Relaxed structures: Ti3Sn

In Ti3Sn, every Ti atom was replaced by Nb, Pd or Ta. Each began in the structure of Ti3Sn, and the atoms and the lattice relaxed within its symmetry.

Ta3Sn (Pm-3m), relaxed in PBEsol (Quantum ESPRESSO):
{"group": "Pm-3m", "cell": {"a": 4.177}, "sites": [["Sn", "1a", 0, 0, 0], ["Ta", "3c", 0, 0.5, 0.5]]}

Pd3Sn (Pm-3m), held on the lattice of Ti3Sn, relaxed in PBEsol (Quantum ESPRESSO):
{"group": "Pm-3m", "cell": {"a": 4.111}, "sites": [["Pd", "3c", 0, 0.5, 0.5], ["Sn", "1a", 0, 0, 0]]}
